Relaxed structures: Li3SbTe4

In Li3SbTe4, one Te atom in 16 was replaced by P or As. All runs used one cell of 32 atoms, in which the atoms and the lattice relaxed.

Li3SbTe4 (P-43m), relaxed in r2SCAN (VASP):
{"group": "P-43m", "cell": {"a": 6.778}, "sites": [["Li", "3d", 0, 0, 0.5], ["Sb", "1a", 0, 0, 0], ["Te", "4e", 0.2314, 0.2314, 0.7686]]}

Li3SbTe4 (P-43m), relaxed in PBEsol (SIESTA):
{"group": "P-43m", "cell": {"a": 6.699}, "sites": [["Li", "3d", 0, 0, 0.5], ["Sb", "1a", 0, 0, 0], ["Te", "4e", 0.2362, 0.2362, 0.7638]]}

P substituting for Te in Li3SbTe4 (P-43m), 1 in 16, spin-polarized, relaxed in PBE (VASP):
{"group": "R3m", "cell": {"a": 18.978, "c": 11.979}, "sites": [["Li", "9b", 0.0799, 0.1598, 0.1655], ["Li", "9b", 0.1667, 0.0834, 0.8342], ["Li", "18c", 0.0828, 0.4132, 0.1665], ["P", "3a", 0, 0, 0.2042], ["Sb", "3a", 0, 0, 0.0013], ["Sb", "9b", 0.0039, 0.5019, 0.0024], ["Te", "9b", 0.0024, 0.5012, 0.2304], ["Te", "9b", 0.0787, 0.1574, 0.9221], ["Te", "9b", 0.1806, 0.0903, 0.5926], ["Te", "18c", 0.0079, 0.2503, 0.259]]}

P substituting for Te in Li3SbTe4 (P-43m), 1 in 16, spin-polarized, relaxed in r2SCAN (VASP):
{"group": "R3m", "cell": {"a": 18.828, "c": 11.908}, "sites": [["Li", "9b", 0.0805, 0.161, 0.1644], ["Li", "9b", 0.167, 0.0835, 0.834], ["Li", "18c", 0.0825, 0.4127, 0.1665], ["P", "3a", 0, 0, 0.2037], ["Sb", "3a", 0, 0, 0.0007], ["Sb", "9b", 0.0042, 0.5021, 0.0028], ["Te", "9b", 0.0026, 0.5013, 0.2307], ["Te", "9b", 0.0789, 0.1578, 0.922], ["Te", "9b", 0.1807, 0.0903, 0.593], ["Te", "18c", 0.0073, 0.2499, 0.2593]]}

P substituting for Te in Li3SbTe4 (P-43m), 1 in 16, spin-polarized, relaxed in PBEsol (SIESTA):
{"group": "R3m", "cell": {"a": 18.094, "c": 12.103}, "sites": [["Li", "9b", 0.0814, 0.1628, 0.1575], ["Li", "9b", 0.1669, 0.0834, 0.8311], ["Li", "18c", 0.0804, 0.4054, 0.1649], ["P", "3a", 0, 0, 0.2019], ["Sb", "3a", 0, 0, 0.0008], ["Sb", "9b", 0.0092, 0.5046, 0.007], ["Te", "9b", 0.0054, 0.5027, 0.2327], ["Te", "9b", 0.0831, 0.1662, 0.9207], ["Te", "9b", 0.1787, 0.0893, 0.5948], ["Te", "18c", 0.0927, 0.4224, 0.9295]]}

As substituting for Te in Li3SbTe4 (P-43m), 1 in 16, spin-polarized, relaxed in PBE (VASP):
{"group": "R3m", "cell": {"a": 19.055, "c": 11.949}, "sites": [["As", "3a", 0, 0, 0.2175], ["Li", "9b", 0.0828, 0.1656, 0.1614], ["Li", "9b", 0.1662, 0.0831, 0.8341], ["Li", "18c", 0.0831, 0.4144, 0.1668], ["Sb", "3a", 0, 0, 0.0042], ["Sb", "9b", 0.0028, 0.5014, 0.0023], ["Te", "9b", 0.0018, 0.5009, 0.2308], ["Te", "9b", 0.078, 0.1561, 0.9216], ["Te", "9b", 0.1802, 0.0901, 0.592], ["Te", "18c", 0.0091, 0.2519, 0.2585]]}

As substituting for Te in Li3SbTe4 (P-43m), 1 in 16, spin-polarized, relaxed in r2SCAN (VASP):
{"group": "R3m", "cell": {"a": 18.887, "c": 11.886}, "sites": [["As", "3a", 0, 0, 0.2164], ["Li", "9b", 0.0827, 0.1654, 0.1614], ["Li", "9b", 0.1664, 0.0832, 0.8337], ["Li", "18c", 0.0829, 0.4137, 0.1666], ["Sb", "3a", 0, 0, 0.0036], ["Sb", "9b", 0.0032, 0.5016, 0.0025], ["Te", "9b", 0.0019, 0.501, 0.2309], ["Te", "9b", 0.0784, 0.1567, 0.9218], ["Te", "9b", 0.1802, 0.0901, 0.5923], ["Te", "18c", 0.0084, 0.2513, 0.2588]]}

As substituting for Te in Li3SbTe4 (P-43m), 1 in 16, spin-polarized, relaxed in PBEsol (SIESTA):
{"group": "R3m", "cell": {"a": 17.783, "c": 12.121}, "sites": [["As", "3a", 0, 0, 0.2122], ["Li", "9b", 0.085, 0.17, 0.149], ["Li", "9b", 0.1676, 0.0838, 0.8276], ["Li", "18c", 0.0762, 0.3993, 0.1661], ["Sb", "3a", 0, 0, 0.9999], ["Sb", "9b", 0.0143, 0.5072, 0.0095], ["Te", "9b", 0.006, 0.503, 0.2353], ["Te", "9b", 0.0847, 0.1694, 0.9182], ["Te", "9b", 0.1816, 0.0908, 0.5936], ["Te", "18c", 0.1005, 0.4232, 0.932]]}
